Relaxed structures: PbFCl

Hydrostatic pressure was applied to PbFCl. The atoms and the lattice relaxed at each pressure.

PbFCl (P4/nmm), relaxed in SCAN (VASP):
{"group": "P4/nmm", "origin": 2, "cell": {"a": 4.092, "c": 7.241}, "sites": [["Cl", "2c", 0.25, 0.25, 0.3499], ["F", "2a", 0.25, 0.75, 0], ["Pb", "2c", 0.25, 0.25, 0.795]]}

PbFCl (P4/nmm), relaxed in PBEsol (CP2K):
{"group": "P4/nmm", "origin": 2, "cell": {"a": 4.142, "c": 7.221}, "sites": [["Cl", "2c", 0.25, 0.25, 0.3529], ["F", "2a", 0.25, 0.75, 0], ["Pb", "2c", 0.25, 0.25, 0.7926]]}

PbFCl (P4/nmm), at 1 GPa, relaxed in r2SCAN (VASP):
{"group": "P4/nmm", "origin": 2, "cell": {"a": 4.089, "c": 7.191}, "sites": [["Cl", "2c", 0.25, 0.25, 0.3514], ["F", "2a", 0.25, 0.75, 0], ["Pb", "2c", 0.25, 0.25, 0.7937]]}

PbFCl (P4/nmm), at 1 GPa, relaxed in PBEsol (CP2K):
{"group": "P4/nmm", "origin": 2, "cell": {"a": 4.12, "c": 7.174}, "sites": [["Cl", "2c", 0.25, 0.25, 0.3535], ["F", "2a", 0.25, 0.75, 0], ["Pb", "2c", 0.25, 0.25, 0.7915]]}

PbFCl (P4/nmm), at 2 GPa, relaxed in r2SCAN (VASP):
{"group": "P4/nmm", "origin": 2, "cell": {"a": 4.071, "c": 7.143}, "sites": [["Cl", "2c", 0.25, 0.25, 0.3522], ["F", "2a", 0.25, 0.75, 0], ["Pb", "2c", 0.25, 0.25, 0.7926]]}

PbFCl (P4/nmm), at 2 GPa, relaxed in PBEsol (CP2K):
{"group": "P4/nmm", "origin": 2, "cell": {"a": 4.1, "c": 7.133}, "sites": [["Cl", "2c", 0.25, 0.25, 0.354], ["F", "2a", 0.25, 0.75, 0], ["Pb", "2c", 0.25, 0.25, 0.7906]]}

PbFCl (P4/nmm), at 4 GPa, relaxed in r2SCAN (VASP):
{"group": "P4/nmm", "origin": 2, "cell": {"a": 4.036, "c": 7.066}, "sites": [["Cl", "2c", 0.25, 0.25, 0.3532], ["F", "2a", 0.25, 0.75, 0], ["Pb", "2c", 0.25, 0.25, 0.7909]]}

PbFCl (P4/nmm), at 4 GPa, relaxed in SCAN (VASP):
{"group": "P4/nmm", "origin": 2, "cell": {"a": 4.025, "c": 7.052}, "sites": [["Cl", "2c", 0.25, 0.25, 0.353], ["F", "2a", 0.25, 0.75, 0], ["Pb", "2c", 0.25, 0.25, 0.7908]]}

PbFCl (P4/nmm), at 4 GPa, relaxed in PBEsol (CP2K):
{"group": "P4/nmm", "origin": 2, "cell": {"a": 4.062, "c": 7.065}, "sites": [["Cl", "2c", 0.25, 0.25, 0.3546], ["F", "2a", 0.25, 0.75, 0], ["Pb", "2c", 0.25, 0.25, 0.789]]}
